Computed properties of NbMo5W2 (P-4m2)

This crystal was derived from W (Pm-3n) by replacing 75% of the W by Nb in an ordered pattern, then replacing 83.3% of the Nb by Mo in an ordered pattern.

The DFT code relaxed the cell in r2SCAN, with the DFT code's soft PAW datasets, plane waves to 500 eV, Gaussian smearing of 0.1 eV. A copy was also relaxed with the hybrid HSE06, PBEsol and the machine-learned potential PET-OMat-S.

Computing times, on virtual CPUs of a shared AMD EPYC server
Method | k-points | One run
r2SCAN | 7×7×7 | 44 s on 1 CPU
PBEsol | 7×7×7 | 34 s on 1 CPU
HSE06 | 6×6×6 | 71 s on 4 CPUs
PET-OMat-S | n/a | under 1 s on 1 CPU
One run is the wall time to compute the 8-atom cell from scratch, at fixed geometry with those k-points, plus any analysis of its bands, orbitals and charges, which differs between methods.

HSE06 tends to make a metal's bands too wide and its moments too large, so a GGA is often nearer to measurement. The density of states is a broadened average over interpolated bands, and can be 20% or more from the value at the Fermi level itself.

The crystal is tetragonal, P-4m2 (No. 115), with a = 5.063 Å, c = 5.063 Å. Its sites are W 2g (0, 1/2, 0.257); Mo 4j (0.249, 0, 0.246), 1c (1/2, 1/2, 1/2); Nb 1b (1/2, 1/2, 0).

Property | r2SCAN | HSE06 | PBEsol | PET-OMat-S
Formation energy (eV/atom) | 0.077 | 0.089 | 0.068 | 0.070
Volume per atom (Å³) | 16.22 | 16.01 | 15.92 | 16.45
Bulk modulus (GPa) | n/a | n/a | 273 | 234
Density of states within 0.4 eV of E_F (states/eV per atom) | 0.60 | 0.40 | 0.66 | n/a
Shear modulus (GPa) | n/a | n/a | 102 | 92
Debye temperature from elasticity (K) | n/a | n/a | 384 | 366

It has no band gap in r2SCAN, and the states at the Fermi level are mainly Mo d and W d. It has none in HSE06 either.

At 0 K, r2SCAN finds no imaginary vibration at the zone centre. In r2SCAN it is unstable against its elements.